Hf2TaNbSi2 (Pma2)

Hf2TaNbSi2 was derived from HfTaGa (Ima2) by replacing Ga by Si, then making a 1 + 1 superlattice of Ta and Nb (001) planes ({100} on the underlying tetragonal axes).

Structure relaxed by r2SCAN in our DFT code. Also run on that structure: the hybrid HSE06 (our DFT code) and LDA (VASP). Relaxed separately: the machine-learned potential PET-MAD-S 1.6.

Computing times, on virtual CPUs of a shared Intel Xeon server
Method | k-points | One run
r2SCAN (our DFT code) | 6×5×5 | 3.1 min on 1 CPU
r2SCAN (VASP) | 6×5×5 | not given
LDA (VASP) | 6×5×5 | not given
TM (VASP) | 6×5×5 | not given
r2SCAN+SOC (our DFT code) | 6×5×5 | 5.1 min on 2 CPUs
HSE06 (our DFT code) | 6×5×5 | 73 s on 12 CPUs
PET-MAD-S 1.6 | n/a | under 1 s on 1 CPU
One run is the wall time to compute the 12-atom cell from scratch, at fixed geometry with those k-points, plus any analysis of its bands, orbitals and charges, which differs between methods.

HSE06 tends to make a metal's bands too wide and its moments too large, so a GGA is often nearer to measurement. The density of states is a broadened average over interpolated bands, and can be 20% or more from the value at the Fermi level itself.

The crystal is orthorhombic (Pma2). Its primitive cell in extended XYZ format, in Å:
12
Lattice="-5.1449 0 0 0 0 -6.3281 0 -6.3471 0" pbc="T T T"
Si -2.572 -3.174 -5.384
Si 0 0 -2.217
Si 0 -3.174 -5.384
Si -2.572 0 -2.217
Hf -3.859 -2.176 -3.193
Hf -1.286 -5.354 -0.029
Hf -1.286 -4.171 -3.193
Hf -3.859 -0.993 -0.029
Nb -3.859 -5.301 -4.339
Nb -1.286 -1.046 -4.339
Ta -1.286 -2.143 -1.175
Ta -3.859 -4.205 -1.175

Property | Method and value
Formation energy (eV/atom) | r2SCAN gives −0.702, PET-MAD-S 1.6 gives −0.707
Volume per atom (Å³) | r2SCAN gives 17.22, PET-MAD-S 1.6 gives 17.23
Bulk modulus (GPa) | PET-MAD-S 1.6 gives 153
Density of states within 0.4 eV of E_F (states/eV per atom) | r2SCAN gives 0.50, HSE06 gives 0.42, LDA gives 0.54

It has no band gap in r2SCAN, and the states at the Fermi level are mainly Hf d, Nb d and Ta d. It has none in HSE06 either.

At 0 K, PET-MAD-S 1.6 finds no imaginary vibration in a supercell of 24 atoms.